Relaxed structures: In3Ga2P2As3

In In3Ga2P2As3, every P atom was replaced by N or Sb. Each began in the structure of In3Ga2P2As3, and the atoms and the lattice relaxed within its symmetry.

In3Ga2P2As3 (Cm), relaxed in r2SCAN (VASP):
{"group": "Cm", "cell": {"a": 13.705, "b": 4.123, "c": 10.133, "beta": 119.29}, "sites": [["As", "2a", 0.2021, 0, 0.7838], ["As", "2a", 0.2948, 0.5, 0.1998], ["As", "2a", 0.4165, 0, 0.6218], ["Ga", "2a", 0.1046, 0.5, 0.6448], ["Ga", "2a", 0.4025, 0, 0.855], ["In", "2a", 0.0012, 0, 0.2501], ["In", "2a", 0.1888, 0, 0.0352], ["In", "2a", 0.3021, 0.5, 0.4628], ["P", "2a", 0.0997, 0.5, 0.4082], ["P", "2a", 0.4878, 0.5, 0.9885]]}

In3Ga2N2As3 (Cm), relaxed in r2SCAN (VASP):
{"group": "Cm", "cell": {"a": 13.034, "b": 3.841, "c": 9.44, "beta": 120.49}, "sites": [["As", "2a", 0.2059, 0, 0.7745], ["As", "2a", 0.2953, 0.5, 0.2015], ["As", "2a", 0.4243, 0, 0.6369], ["Ga", "2a", 0.1016, 0.5, 0.6034], ["Ga", "2a", 0.424, 0, 0.8976], ["In", "2a", 0.0135, 0, 0.2532], ["In", "2a", 0.1645, 0, 0.0185], ["In", "2a", 0.2834, 0.5, 0.4659], ["N", "2a", 0.0945, 0.5, 0.3914], ["N", "2a", 0.4929, 0.5, 0.0072]]}

In3Ga2N2As3 (Cm), relaxed in PBEsol (VASP):
{"group": "Cm", "cell": {"a": 13.009, "b": 3.808, "c": 9.427, "beta": 120.27}, "sites": [["As", "2a", 0.2062, 0, 0.7742], ["As", "2a", 0.2959, 0.5, 0.2022], ["As", "2a", 0.425, 0, 0.6383], ["Ga", "2a", 0.1007, 0.5, 0.6014], ["Ga", "2a", 0.4252, 0, 0.9004], ["In", "2a", 0.014, 0, 0.2531], ["In", "2a", 0.1634, 0, 0.0167], ["In", "2a", 0.2826, 0.5, 0.4657], ["N", "2a", 0.0942, 0.5, 0.3906], ["N", "2a", 0.4927, 0.5, 0.0074]]}

In3Ga2Sb2As3 (Cm), relaxed in PBEsol (VASP):
{"group": "Cm", "cell": {"a": 14.225, "b": 4.313, "c": 10.571, "beta": 119.29}, "sites": [["As", "2a", 0.1995, 0, 0.7909], ["As", "2a", 0.2952, 0.5, 0.1993], ["As", "2a", 0.4133, 0, 0.6134], ["Ga", "2a", 0.104, 0.5, 0.6691], ["Ga", "2a", 0.3862, 0, 0.8282], ["In", "2a", 0.2032, 0, 0.0441], ["In", "2a", 0.3147, 0.5, 0.4606], ["In", "2a", 0.4934, 0.5, 0.2469], ["Sb", "2a", 0.1047, 0.5, 0.4198], ["Sb", "2a", 0.4859, 0.5, 0.9777]]}
